Monoclinic Zr2CoNiSi2 from first principles

This crystal was modelled from ZrCoSi (Cmcm) by replacing 50% of the Co by Ru in an ordered pattern, then replacing Ru by Ni.

We optimised the atoms and lattice with plane-wave r2SCAN, keeping the symmetry. For comparison we relaxed it with the hybrid HSE06 and PBEsol.

Computing times, on virtual CPUs of a shared AMD EPYC server
Method | k-points | One run
r2SCAN | 11×11×7 | 1.7 min on 1 CPU
PBEsol | 11×11×7 | 66 s on 1 CPU
r2SCAN (second run) | 11×11×7 | 60 s on 1 CPU
HSE06 | 9×9×6 | 60 s on 4 CPUs
One run is the wall time to compute the 6-atom cell from scratch, at fixed geometry with those k-points, plus any analysis of its bands, orbitals and charges, which differs between methods.

The properties listed below are for a state with no moment on Co or Ni. HSE06 tends to make a metal's bands too wide and its moments too large, so a GGA is often nearer to measurement. The density of states is a broadened average over interpolated bands, and can be 20% or more from the value at the Fermi level itself.

The crystal is monoclinic (C2/m). Its primitive cell in JSON:
{"lattice_angstrom": [[-1.8003, 4.8142, 0.0093], [1.8003, 4.8142, 0.0093], [0.0, -0.0106, -5.0888]], "species": ["Si", "Si", "Ni", "Co", "Zr", "Zr"], "fractional": [[0.5808, 0.5808, 0.7448], [0.4192, 0.4192, 0.2552], [0.0, 0.0, 0.0], [0.0, 0.0, 0.5], [0.2937, 0.2937, 0.7494], [0.7063, 0.7063, 0.2506]]}

At 0 K, PBEsol finds no imaginary vibration at the zone centre.

Property | Method and value
Formation energy (eV/atom) | r2SCAN gives −0.810, HSE06 gives −0.773, PBEsol gives −0.896
Volume per atom (Å³) | r2SCAN gives 14.70, HSE06 gives 14.59, PBEsol gives 14.46
Bulk modulus (GPa) | r2SCAN gives 180, HSE06 gives 183, PBEsol gives 183
Density of states at E_F (states/eV per atom) | r2SCAN gives 0.53, HSE06 gives 0.37, PBEsol gives 0.57
Shear modulus (GPa) | r2SCAN gives 111, HSE06 gives 115, PBEsol gives 109
Debye temperature from elasticity (K) | r2SCAN gives 548, HSE06 gives 559, PBEsol gives 543

It has no band gap in r2SCAN, and the states at the Fermi level are mainly Zr d and Co d. It has none in HSE06 either.